Relaxed structures: Ga2Al3BN6

In Ga2Al3BN6, every Ga atom was replaced by Sc or Y. Each began in the structure of Ga2Al3BN6, and the atoms and the lattice relaxed within its symmetry.

Sc2Al3BN6 (P3m1), held on the lattice of Ga2Al3BN6, relaxed in PBE (VASP):
{"group": "P3m1", "cell": {"a": 3.076, "c": 15.021}, "sites": [["Al", "1b", "1/3", "2/3", 0.0045], ["Al", "1b", "1/3", "2/3", 0.3282], ["Al", "1c", "2/3", "1/3", 0.1663], ["B", "1b", "1/3", "2/3", 0.6756], ["N", "1b", "1/3", "2/3", 0.128], ["N", "1b", "1/3", "2/3", 0.4507], ["N", "1b", "1/3", "2/3", 0.7726], ["N", "1c", "2/3", "1/3", 0.2899], ["N", "1c", "2/3", "1/3", 0.6463], ["N", "1c", "2/3", "1/3", 0.9649], ["Sc", "1c", "2/3", "1/3", 0.5072], ["Sc", "1c", "2/3", "1/3", 0.8259]]}
